Relaxed structures: RbCoBiCl6

In RbCoBiCl6, the spins of the Co atoms were started parallel, alternating in sign from one plane of Co to the next, or absent. Indices refer to the conventional cell of the ordered crystal (P312). On the hexagonal axes of the simpler crystal in which Co and Bi aren't told apart, (0001) is of the type {0001} and (10-10) is of the type {10-10}. The atoms, the lattice and the sizes of the moments relaxed in each state.

RbCoBiCl6 (P312), spins ferromagnetic, relaxed in r2SCAN (VASP):
{"group": "P312", "cell": {"a": 6.73, "c": 7.214}, "sites": [["Bi", "1f", "2/3", "1/3", 0.5], ["Cl", "6l", 0.3027, 0.0197, 0.2993], ["Co", "1b", 0, 0, 0.5], ["Rb", "1c", "1/3", "2/3", 0]]}

RbCoBiCl6 (P312), spins ferromagnetic, relaxed in PBEsol (VASP):
{"group": "P312", "cell": {"a": 6.685, "c": 7.109}, "sites": [["Bi", "1f", "2/3", "1/3", 0.5], ["Cl", "6l", 0.2991, 0.019, 0.3004], ["Co", "1b", 0, 0, 0.5], ["Rb", "1c", "1/3", "2/3", 0]]}

RbCoBiCl6 (P312), spins ferromagnetic, relaxed in vdW-DF (SIESTA) (doubtful: it relaxed to a cell whose proportions differ from the given one's by over 8%):
{"group": "P312", "cell": {"a": 7.004, "c": 6.803}, "sites": [["Bi", "1f", "2/3", "1/3", 0.5], ["Cl", "6l", 0.3027, 0.0314, 0.2801], ["Co", "1b", 0, 0, 0.5], ["Rb", "1c", "1/3", "2/3", 0]]}

RbCoBiCl6 (P312), spins alternating (0001) planes, relaxed in r2SCAN (VASP):
{"group": "P312", "cell": {"a": 6.73, "c": 7.216}, "sites": [["Bi", "1d", "1/3", "2/3", 0.5], ["Cl", "6l", 0.3836, 0.0307, 0.2994], ["Co", "1f", "2/3", "1/3", 0.5], ["Rb", "1a", 0, 0, 0]]}

RbCoBiCl6 (P312), spins alternating (0001) planes, relaxed in PBEsol (VASP):
{"group": "P312", "cell": {"a": 6.685, "c": 7.11}, "sites": [["Bi", "1f", "2/3", "1/3", 0.5], ["Cl", "6l", 0.2991, 0.019, 0.3004], ["Co", "1b", 0, 0, 0.5], ["Rb", "1c", "1/3", "2/3", 0]]}

RbCoBiCl6 (started in P312), spins alternating (10-11) planes, relaxed in r2SCAN (VASP):
{"group": "C2", "cell": {"a": 6.765, "b": 11.64, "c": 7.202, "beta": 90.14}, "sites": [["Bi", "2b", 0, 0.6669, 0.5], ["Cl", "4c", 0.1332, 0.4848, 0.2989], ["Cl", "4c", 0.1651, 0.1935, 0.2956], ["Cl", "4c", 0.2102, 0.821, 0.2953], ["Co", "2b", 0, 0.3341, 0.5], ["Rb", "2a", 0, 0.0002, 0]]}

RbCoBiCl6 (started in P312), spins alternating (10-11) planes, relaxed in PBEsol (VASP):
{"group": "C2", "cell": {"a": 6.701, "b": 11.539, "c": 7.126, "beta": 90.01}, "sites": [["Bi", "2b", 0, 0.6666, 0.5], ["Cl", "4c", 0.1304, 0.4837, 0.2992], ["Cl", "4c", 0.1603, 0.193, 0.2998], ["Cl", "4c", 0.2136, 0.8237, 0.2994], ["Co", "2b", 0, 0.3329, 0.5], ["Rb", "2a", 0, 0.9999, 0]]}

RbCoBiCl6 (P312), no spin, relaxed in r2SCAN (VASP):
{"group": "P312", "cell": {"a": 6.716, "c": 7.049}, "sites": [["Bi", "1f", "2/3", "1/3", 0.5], ["Cl", "6l", 0.2916, 0.0179, 0.3019], ["Co", "1b", 0, 0, 0.5], ["Rb", "1c", "1/3", "2/3", 0]]}

RbCoBiCl6 (P312), no spin, relaxed in PBEsol (VASP):
{"group": "P312", "cell": {"a": 6.691, "c": 6.915}, "sites": [["Bi", "1f", "2/3", "1/3", 0.5], ["Cl", "6l", 0.2867, 0.0184, 0.3024], ["Co", "1b", 0, 0, 0.5], ["Rb", "1c", "1/3", "2/3", 0]]}

RbCoBiCl6 (P312), no spin, relaxed in vdW-DF (SIESTA) (doubtful: it relaxed to a cell whose proportions differ from the given one's by over 8%):
{"group": "P312", "cell": {"a": 6.981, "c": 6.689}, "sites": [["Bi", "1f", "2/3", "1/3", 0.5], ["Cl", "6l", 0.2916, 0.0266, 0.2849], ["Co", "1b", 0, 0, 0.5], ["Rb", "1c", "1/3", "2/3", 0]]}
